Relaxed structures: AgTeF6

In AgTeF6, one F atom in 24 was replaced by O or Cl. All runs used one cell of 32 atoms, in which the atoms and the lattice relaxed.

O substituting for F in AgTeF6 (P-31c), 1 in 24, relaxed in PBEsol:
32
Lattice="5.679 0.0097 -0.015 -2.8311 4.9347 -0.0832 -0.0544 -0.3834 20.8299" pbc="T T T"
Te -0.058 0.305 0.059
F 1.843 3.872 0.868
O -0.753 1.683 1.004
F -1.371 4.906 1.06
Ag 0.094 2.956 2.463
F -1.719 3.455 3.927
F 1.234 4.172 3.881
F 0.412 1.18 4.066
Te 2.816 4.571 5.087
F 1.525 0.026 6.332
F 4.512 0.802 6.334
F 2.396 2.985 6.253
Ag 2.813 1.352 7.777
F 1.065 0.926 9.232
F 3.269 3.138 9.187
F 4.045 0.122 9.258
Te 2.813 4.708 10.333
F 1.713 3.536 11.528
F -1.274 4.341 11.501
F -0.489 1.346 11.575
Ag -0.008 3.091 12.982
F -1.718 3.564 14.433
F 1.234 4.371 14.417
F 0.448 1.383 14.463
Te -0.012 -0.159 15.65
F 1.557 0.238 16.805
F 4.583 1.063 16.781
F 2.381 3.278 16.778
Ag 2.834 1.547 18.243
F 4.169 -0.014 19.562
F 0.981 0.996 19.736
F 3.391 3.428 19.717

O substituting for F in AgTeF6 (P-31c), 1 in 24, relaxed in r2SCAN:
32
Lattice="5.487 -0.0109 -0.0378 -2.7526 4.7913 -0.0425 -0.1347 -0.2449 20.969" pbc="T T T"
Te -0.037 0.217 0.058
F 1.971 3.522 0.9
O -0.86 1.485 1.016
F 1.526 0.081 1.103
Ag -0.04 2.955 2.416
F 1.058 4.283 3.88
F -1.839 3.323 3.983
F 0.514 1.229 4.061
Te 2.631 4.53 5.094
F 1.471 -0.013 6.314
F 4.39 1 6.305
F 2.082 3.021 6.271
Ag 2.656 1.397 7.811
F 3.8 0.037 9.302
F 0.885 1.109 9.304
F 3.258 3.138 9.269
Te 2.653 4.633 10.422
F 1.689 3.37 11.616
F -1.229 4.437 11.606
F -0.674 1.358 11.665
Ag -0.075 3.071 13.113
F 0.546 1.405 14.622
F -1.834 3.422 14.601
F 1.063 4.469 14.577
Te -0.055 -0.08 15.799
F 1.543 0.109 16.946
F 4.502 1.203 16.941
F 2.072 3.242 16.913
Ag 2.7 1.55 18.422
F 3.925 -0.191 19.709
F 0.735 1.158 19.856
F -2.099 3.439 19.919

O substituting for F in AgTeF6 (P-31c), 1 in 24, relaxed in HSE06:
32
Lattice="5.9216 0.0081 -0.0119 -2.9539 5.1626 -0.0908 -0.0439 -0.4166 21.3876" pbc="T T T"
Te -0.061 0.323 0.042
F 1.89 4.19 0.813
O -0.702 1.714 0.95
F -1.572 5.097 1.069
Ag 0.066 3.076 2.492
F 1.527 4.134 4.031
F -1.654 3.926 4.104
F 0.118 1.21 4.261
Te 2.941 4.779 5.216
F 2.808 3.16 6.301
F 4.563 0.484 6.432
F 1.379 0.267 6.478
Ag 2.933 1.417 7.992
F 3.128 3.319 9.462
F 4.429 0.36 9.56
F 1.243 0.686 9.565
Te 2.942 4.901 10.611
F -0.216 1.321 11.833
F 1.668 3.948 11.752
F -1.511 4.272 11.758
Ag -0.006 3.21 13.346
F 0.218 1.377 14.904
F -1.674 3.975 14.908
F 1.49 4.341 14.866
Te -0.002 -0.172 16.086
F 1.457 0.478 17.223
F 4.655 0.862 17.164
F 2.746 3.469 17.198
Ag 2.967 1.614 18.726
F 4.498 0.01 20.079
F 1.052 0.898 20.326
F 3.48 3.627 20.314
